Relaxed structures: Ca3GeO

In Ca3GeO, a fraction x of the O atoms was replaced by S. Every composition used one cell of 10 atoms with 2 of these sites, and the atoms and the lattice relaxed.

Ca3GeO (Imma), relaxed in PBEsol (our DFT code):
{"group": "Imma", "cell": {"a": 6.6, "b": 9.334, "c": 6.623}, "sites": [["Ca", "4e", 0, 0.25, 0.538], ["Ca", "8g", 0.25, 0.0194, 0.25], ["Ge", "4e", 0, 0.25, 0.0009], ["O", "4b", 0, 0, 0.5]]}

Ca3GeO (Imma), relaxed in LDA (CP2K):
{"group": "Imma", "cell": {"a": 6.558, "b": 9.273, "c": 6.577}, "sites": [["Ca", "4e", 0, 0.25, 0.5357], ["Ca", "8g", 0.25, 0.0181, 0.25], ["Ge", "4e", 0, 0.25, 0.0007], ["O", "4b", 0, 0, 0.5]]}

Ca6Ge2SO (C2/m), unstable to distortion according to a learned potential, relaxed in r2SCAN (our DFT code):
{"group": "C2/m", "cell": {"a": 12.069, "b": 6.936, "c": 7.037, "beta": 124.14}, "sites": [["Ca", "4i", 0.2368, 0.5, 0.3316], ["Ca", "8j", 0.0533, 0.2608, 0.82], ["Ge", "4i", 0.2461, 0, 0.2334], ["O", "2b", 0, 0.5, 0], ["S", "2c", 0, 0, 0.5]]}

Ca6Ge2SO (C2/m), unstable to distortion according to a learned potential, relaxed in LDA (CP2K):
{"group": "C2/m", "cell": {"a": 11.889, "b": 6.845, "c": 6.941, "beta": 124.33}, "sites": [["Ca", "4i", 0.2364, 0.5, 0.3307], ["Ca", "8j", 0.0523, 0.2611, 0.8188], ["Ge", "4i", 0.2462, 0, 0.2341], ["O", "2b", 0, 0.5, 0], ["S", "2c", 0, 0, 0.5]]}

Ca3GeS (Imma), unstable to distortion according to a learned potential, relaxed in PBEsol (our DFT code):
{"group": "Imma", "cell": {"a": 7.226, "b": 10.556, "c": 7.221}, "sites": [["Ca", "4e", 0, 0.25, 0.3764], ["Ca", "8g", 0.25, 0.075, 0.75], ["Ge", "4e", 0, 0.25, 0.9734], ["S", "4b", 0, 0, 0.5]]}
